Relaxed structures: CaLiGa3

A uniaxial stress strained CaLiGa3 along [100]. Positive strain is tensile. The atoms and the rest of the lattice relaxed, so that the only stress is the imposed one.

CaLiGa3 (I-4m2), relaxed in LDA (SIESTA):
{"group": "I-4m2", "cell": {"a": 4.107, "c": 10.832}, "sites": [["Ca", "2a", 0, 0, 0], ["Ga", "2d", 0, 0.5, 0.75], ["Ga", "4e", 0, 0, 0.3873], ["Li", "2c", 0, 0.5, 0.25]]}

CaLiGa3 (I-4m2), -1.5% uniaxial strain along [100], relaxed in r2SCAN (our DFT code):
{"group": "Imm2", "cell": {"a": 4.139, "b": 4.206, "c": 11.03}, "sites": [["Ca", "2a", 0, 0, 0.9995], ["Ga", "2a", 0, 0, 0.3877], ["Ga", "2a", 0, 0, 0.6129], ["Ga", "2b", 0, 0.5, 0.251], ["Li", "2b", 0, 0.5, 0.749]]}

CaLiGa3 (I-4m2), -1.5% uniaxial strain along [100], relaxed in PBEsol (our DFT code):
{"group": "Imm2", "cell": {"a": 4.106, "b": 4.172, "c": 11.007}, "sites": [["Ca", "2a", 0, 0, 0.9994], ["Ga", "2a", 0, 0, 0.3879], ["Ga", "2a", 0, 0, 0.6126], ["Ga", "2b", 0, 0.5, 0.2512], ["Li", "2b", 0, 0.5, 0.7489]]}

CaLiGa3 (I-4m2), -1.5% uniaxial strain along [100], relaxed in HSE06 (our DFT code):
{"group": "Imm2", "cell": {"a": 4.151, "b": 4.227, "c": 11.186}, "sites": [["Ca", "2a", 0, 0, 0.9993], ["Ga", "2a", 0, 0, 0.3879], ["Ga", "2a", 0, 0, 0.6126], ["Ga", "2b", 0, 0.5, 0.2515], ["Li", "2b", 0, 0.5, 0.7486]]}

CaLiGa3 (I-4m2), -1.5% uniaxial strain along [100], relaxed in LDA (SIESTA):
{"group": "Imm2", "cell": {"a": 4.046, "b": 4.115, "c": 10.892}, "sites": [["Ca", "2a", 0, 0, 0.9995], ["Ga", "2a", 0, 0, 0.3881], ["Ga", "2a", 0, 0, 0.6124], ["Ga", "2b", 0, 0.5, 0.2512], ["Li", "2b", 0, 0.5, 0.7487]]}

CaLiGa3 (I-4m2), -3% uniaxial strain along [100], relaxed in r2SCAN (our DFT code):
{"group": "Imm2", "cell": {"a": 4.076, "b": 4.211, "c": 11.117}, "sites": [["Ca", "2a", 0, 0, 0.9988], ["Ga", "2a", 0, 0, 0.3885], ["Ga", "2a", 0, 0, 0.6125], ["Ga", "2b", 0, 0.5, 0.2522], ["Li", "2b", 0, 0.5, 0.7479]]}

CaLiGa3 (I-4m2), -3% uniaxial strain along [100], relaxed in PBEsol (our DFT code):
{"group": "Imm2", "cell": {"a": 4.043, "b": 4.179, "c": 11.094}, "sites": [["Ca", "2a", 0, 0, 0.9988], ["Ga", "2a", 0, 0, 0.3887], ["Ga", "2a", 0, 0, 0.6122], ["Ga", "2b", 0, 0.5, 0.2526], ["Li", "2b", 0, 0.5, 0.7476]]}

CaLiGa3 (I-4m2), -3% uniaxial strain along [100], relaxed in HSE06 (our DFT code):
{"group": "Imm2", "cell": {"a": 4.087, "b": 4.249, "c": 11.267}, "sites": [["Ca", "2a", 0, 0, 0.9988], ["Ga", "2a", 0, 0, 0.3886], ["Ga", "2a", 0, 0, 0.6123], ["Ga", "2b", 0, 0.5, 0.2534], ["Li", "2b", 0, 0.5, 0.7469]]}

CaLiGa3 (I-4m2), -3% uniaxial strain along [100], relaxed in LDA (SIESTA):
{"group": "Imm2", "cell": {"a": 3.984, "b": 4.125, "c": 10.962}, "sites": [["Ca", "2a", 0, 0, 0.999], ["Ga", "2a", 0, 0, 0.3888], ["Ga", "2a", 0, 0, 0.6121], ["Ga", "2b", 0, 0.5, 0.2527], ["Li", "2b", 0, 0.5, 0.7474]]}

CaLiGa3 (I-4m2), -4.5% uniaxial strain along [100], relaxed in r2SCAN (our DFT code):
{"group": "Imm2", "cell": {"a": 4.013, "b": 4.22, "c": 11.194}, "sites": [["Ca", "2a", 0, 0, 0.9983], ["Ga", "2a", 0, 0, 0.3893], ["Ga", "2a", 0, 0, 0.6122], ["Ga", "2b", 0, 0.5, 0.2534], ["Li", "2b", 0, 0.5, 0.7467]]}

CaLiGa3 (I-4m2), -4.5% uniaxial strain along [100], relaxed in PBEsol (our DFT code):
{"group": "Imm2", "cell": {"a": 3.981, "b": 4.192, "c": 11.17}, "sites": [["Ca", "2b", 0, 0.5, 0.9983], ["Ga", "2a", 0, 0, 0.254], ["Ga", "2b", 0, 0.5, 0.3895], ["Ga", "2b", 0, 0.5, 0.6119], ["Li", "2a", 0, 0, 0.7463]]}

CaLiGa3 (I-4m2), -4.5% uniaxial strain along [100], relaxed in HSE06 (our DFT code):
{"group": "Imm2", "cell": {"a": 4.024, "b": 4.272, "c": 11.321}, "sites": [["Ca", "2b", 0, 0.5, 0.9985], ["Ga", "2a", 0, 0, 0.2547], ["Ga", "2b", 0, 0.5, 0.3893], ["Ga", "2b", 0, 0.5, 0.6121], ["Li", "2a", 0, 0, 0.7453]]}

CaLiGa3 (I-4m2), -4.5% uniaxial strain along [100], relaxed in LDA (SIESTA):
{"group": "Imm2", "cell": {"a": 3.923, "b": 4.141, "c": 11.039}, "sites": [["Ca", "2a", 0, 0, 0.9985], ["Ga", "2a", 0, 0, 0.3896], ["Ga", "2a", 0, 0, 0.6117], ["Ga", "2b", 0, 0.5, 0.2543], ["Li", "2b", 0, 0.5, 0.7458]]}

CaLiGa3 (I-4m2), -4.5% uniaxial strain along [100], other dimensions held, relaxed in r2SCAN (our DFT code):
{"group": "Imm2", "cell": {"a": 4.013, "b": 4.202, "c": 10.967}, "sites": [["Ca", "2a", 0, 0, 0.9988], ["Ga", "2a", 0, 0, 0.3885], ["Ga", "2a", 0, 0, 0.6128], ["Ga", "2b", 0, 0.5, 0.253], ["Li", "2b", 0, 0.5, 0.7469]]}

CaLiGa3 (I-4m2), -4.5% uniaxial strain along [100], other dimensions held, relaxed in PBEsol (our DFT code):
{"group": "Imm2", "cell": {"a": 3.981, "b": 4.168, "c": 10.937}, "sites": [["Ca", "2a", 0, 0, 0.9988], ["Ga", "2a", 0, 0, 0.3885], ["Ga", "2a", 0, 0, 0.6125], ["Ga", "2b", 0, 0.5, 0.2535], ["Li", "2b", 0, 0.5, 0.7466]]}

CaLiGa3 (I-4m2), -4.5% uniaxial strain along [100], other dimensions held, relaxed in HSE06 (our DFT code):
{"group": "Imm2", "cell": {"a": 4.024, "b": 4.214, "c": 11.115}, "sites": [["Ca", "2b", 0, 0.5, 0.9989], ["Ga", "2a", 0, 0, 0.2539], ["Ga", "2b", 0, 0.5, 0.3886], ["Ga", "2b", 0, 0.5, 0.6124], ["Li", "2a", 0, 0, 0.7462]]}

CaLiGa3 (I-4m2), -4.5% uniaxial strain along [100], other dimensions held, relaxed in LDA (SIESTA):
{"group": "Imm2", "cell": {"a": 3.923, "b": 4.107, "c": 10.832}, "sites": [["Ca", "2b", 0, 0.5, 0.999], ["Ga", "2a", 0, 0, 0.2537], ["Ga", "2b", 0, 0.5, 0.3888], ["Ga", "2b", 0, 0.5, 0.6122], ["Li", "2a", 0, 0, 0.7464]]}
